Relaxed structures: ThCd2

Films of ThCd2 with (10-11) faces were cut to different thicknesses. Each has the bulk's composition, and bare surfaces. The in-plane lattice was held at the bulk's, and all atoms relaxed.

ThCd2 (P6/mmm), relaxed in r2SCAN+SOC:
{"group": "P6/mmm", "cell": {"a": 5.031, "c": 3.49}, "sites": [["Cd", "2d", "1/3", "2/3", 0.5], ["Th", "1a", 0, 0, 0]]}

The (10-11) surface of ThCd2 (P6/mmm), 8.0 Å film, relaxed in r2SCAN:
9
Lattice="5.062 0 0 -2.531 5.5706 0 0 0 19.196" pbc="T T F"
Cd 2.531 0.078 6.596
Th 0 2.128 6.979
Cd 2.531 4.386 7.388
Cd 2.531 1.994 9.179
Th 0 4.172 9.598
Cd 0 0.781 10.017
Cd 2.531 3.959 11.808
Th 2.531 0.646 12.217
Cd 0 2.696 12.6

The (10-11) surface of ThCd2 (P6/mmm), 8.0 Å film, relaxed in PBEsol:
9
Lattice="5.0104 0 0 -2.5052 5.4865 0 0 0 19.196" pbc="T T F"
Cd 2.505 0.073 6.644
Th 0 2.093 7.012
Cd 2.505 4.308 7.41
Cd 2.505 1.958 9.175
Th 0 4.109 9.598
Cd 0 0.774 10.021
Cd 2.505 3.91 11.786
Th 2.505 0.64 12.184
Cd 0 2.659 12.552

The (10-11) surface of ThCd2 (P6/mmm), 8.0 Å film, relaxed in r2SCAN+SOC:
9
Lattice="5.0312 0 0 -2.5156 5.5815 0 0 0 19.196" pbc="T T F"
Cd 2.516 0.041 6.582
Th 0 2.093 6.967
Cd 2.516 4.364 7.378
Cd 2.516 1.996 9.182
Th 0 4.181 9.598
Cd 0 0.783 10.014
Cd 2.516 3.997 11.818
Th 2.516 0.686 12.229
Cd 0 2.738 12.614

The (10-11) surface of ThCd2 (P6/mmm), 10.6 Å film, relaxed in r2SCAN:
12
Lattice="5.062 0 0 -2.531 5.5706 0 0 0 21.8514" pbc="T T F"
Cd 2.531 0.009 6.563
Th 0 2.042 7.022
Cd 2.531 4.322 7.325
Cd 2.531 1.994 9.155
Th 0 4.165 9.57
Cd 0 0.818 10.055
Cd 2.531 4.043 11.796
Th 2.531 0.695 12.282
Cd 0 2.867 12.697
Cd 0 0.539 14.527
Th 2.531 2.819 14.83
Cd 0 4.852 15.288

The (10-11) surface of ThCd2 (P6/mmm), 10.6 Å film, relaxed in PBEsol:
12
Lattice="5.0104 0 0 -2.5052 5.4865 0 0 0 21.8514" pbc="T T F"
Cd 2.505 0.032 6.629
Th 0 2.034 7.082
Cd 2.505 4.265 7.364
Cd 2.505 1.975 9.187
Th 0 4.107 9.59
Cd 0 0.811 10.075
Cd 2.505 3.976 11.777
Th 2.505 0.68 12.262
Cd 0 2.812 12.664
Cd 0 0.523 14.487
Th 2.505 2.753 14.77
Cd 0 4.755 15.222

The (10-11) surface of ThCd2 (P6/mmm), 10.6 Å film, relaxed in r2SCAN+SOC:
12
Lattice="5.0312 0 0 -2.5156 5.5815 0 0 0 21.8514" pbc="T T F"
Cd 0 5.536 6.551
Th 0 1.993 6.991
Cd 2.516 4.285 7.313
Cd 2.516 1.971 9.141
Th 0 4.158 9.569
Cd 0 0.804 10.041
Cd 2.516 4.066 11.81
Th 2.516 0.712 12.282
Cd 0 2.899 12.711
Cd 0 0.585 14.539
Th 2.516 2.877 14.86
Cd 0 4.915 15.3

The (10-11) surface of ThCd2 (P6/mmm), 13.3 Å film, relaxed in r2SCAN:
15
Lattice="5.062 0 0 -2.531 5.5706 0 0 0 24.5069" pbc="T T F"
Cd 0 5.528 6.553
Th 0 2.015 6.922
Cd 2.531 4.285 7.319
Cd 2.531 1.957 9.12
Th 0 4.11 9.572
Cd 0 0.746 9.947
Cd 2.531 4.03 11.772
Th 2.531 0.688 12.253
Cd 0 2.917 12.735
Cd 0 0.63 14.56
Th 2.531 2.836 14.935
Cd 0 4.99 15.387
Cd 0 2.662 17.187
Th 2.531 4.932 17.585
Cd 2.531 1.418 17.954

The (10-11) surface of ThCd2 (P6/mmm), 13.3 Å film, relaxed in PBEsol:
15
Lattice="5.0104 0 0 -2.5052 5.4865 0 0 0 24.5069" pbc="T T F"
Cd 2.505 0.001 6.642
Th 0 2.027 7.015
Cd 2.505 4.252 7.386
Cd 2.505 1.952 9.166
Th 0 4.077 9.612
Cd 0 0.77 10.008
Cd 2.505 3.986 11.796
Th 2.505 0.678 12.253
Cd 0 2.856 12.711
Cd 0 0.586 14.499
Th 2.505 2.765 14.895
Cd 0 4.89 15.341
Cd 0 2.589 17.121
Th 2.505 4.815 17.492
Cd 2.505 1.355 17.865

The (10-11) surface of ThCd2 (P6/mmm), 13.3 Å film, relaxed in r2SCAN+SOC:
15
Lattice="5.0312 0 0 -2.5156 5.5815 0 0 0 24.5069" pbc="T T F"
Cd 0 5.46 6.529
Th 0 1.941 6.894
Cd 2.516 4.221 7.302
Cd 2.516 1.906 9.109
Th 0 4.064 9.56
Cd 0 0.693 9.922
Cd 2.516 4.021 11.759
Th 2.516 0.689 12.253
Cd 0 2.94 12.748
Cd 0 0.686 14.585
Th 2.516 2.896 14.947
Cd 0 5.054 15.398
Cd 0 2.739 17.205
Th 2.516 5.02 17.613
Cd 2.516 1.501 17.978

The (10-11) surface of ThCd2 (P6/mmm), 15.9 Å film, relaxed in r2SCAN:
18
Lattice="5.062 0 0 -2.531 5.5706 0 0 0 27.1623" pbc="T T F"
Cd 2.531 0 6.533
Th 0 2.063 6.961
Cd 2.531 4.323 7.298
Cd 2.531 1.957 9.106
Th 0 4.1 9.522
Cd 0 0.762 9.976
Cd 2.531 4.031 11.772
Th 2.531 0.678 12.241
Cd 0 2.875 12.665
Cd 0 0.588 14.497
Th 2.531 2.785 14.921
Cd 0 5.002 15.39
Cd 0 2.701 17.186
Th 2.531 4.932 17.64
Cd 2.531 1.505 18.057
Cd 0 4.71 19.864
Th 0 1.4 20.201
Cd 2.531 3.462 20.629

The (10-11) surface of ThCd2 (P6/mmm), 15.9 Å film, relaxed in PBEsol:
18
Lattice="5.0104 0 0 -2.5052 5.4865 0 0 0 27.1623" pbc="T T F"
Cd 2.505 0.04 6.644
Th 0 2.069 7.062
Cd 2.505 4.283 7.381
Cd 2.505 1.955 9.175
Th 0 4.07 9.586
Cd 0 0.783 10.043
Cd 2.505 3.992 11.805
Th 2.505 0.684 12.266
Cd 0 2.842 12.68
Cd 0 0.568 14.482
Th 2.505 2.726 14.897
Cd 0 4.905 15.358
Cd 0 2.627 17.119
Th 2.505 4.827 17.576
Cd 2.505 1.455 17.987
Cd 0 4.614 19.781
Th 0 1.341 20.1
Cd 2.505 3.37 20.519

The (10-11) surface of ThCd2 (P6/mmm), 15.9 Å film, relaxed in r2SCAN+SOC:
18
Lattice="5.0312 0 0 -2.5156 5.5815 0 0 0 27.1623" pbc="T T F"
Cd 0 5.493 6.504
Th 0 1.976 6.922
Cd 2.516 4.252 7.276
Cd 2.516 1.902 9.084
Th 0 4.059 9.511
Cd 0 0.709 9.95
Cd 2.516 4.015 11.767
Th 2.516 0.66 12.23
Cd 0 2.872 12.669
Cd 0 0.597 14.494
Th 2.516 2.809 14.932
Cd 0 5.036 15.395
Cd 0 2.76 17.212
Th 2.516 4.992 17.652
Cd 2.516 1.567 18.078
Cd 0 4.799 19.887
Th 0 1.493 20.24
Cd 2.516 3.558 20.659
